Relaxed structures: Zr2Nb3N5

In Zr2Nb3N5, every Nb atom was replaced by V or Ta. Each began in the structure of Zr2Nb3N5, and the atoms and the lattice relaxed within its symmetry.

Zr2Nb3N5 (R-3m), unstable to distortion according to a learned potential, relaxed in PBE (VASP):
{"group": "R-3m", "cell": {"a": 3.181, "c": 38.671}, "sites": [["N", "3b", 0, 0, 0.5], ["N", "6c", 0, 0, 0.0968], ["N", "6c", 0, 0, 0.3015], ["Nb", "3a", 0, 0, 0], ["Nb", "6c", 0, 0, 0.3981], ["Zr", "6c", 0, 0, 0.2016]]}

Zr2V3N5 (R-3m), held on the lattice of Zr2Nb3N5, spin-polarized, relaxed in PBE (VASP) (doubtful):
{"group": "R-3m", "cell": {"a": 3.181, "c": 38.671}, "sites": [["N", "3b", 0, 0, 0.5], ["N", "6c", 0, 0, 0.094], ["N", "6c", 0, 0, 0.3022], ["V", "3a", 0, 0, 0], ["V", "6c", 0, 0, 0.3946], ["Zr", "6c", 0, 0, 0.2034]]}
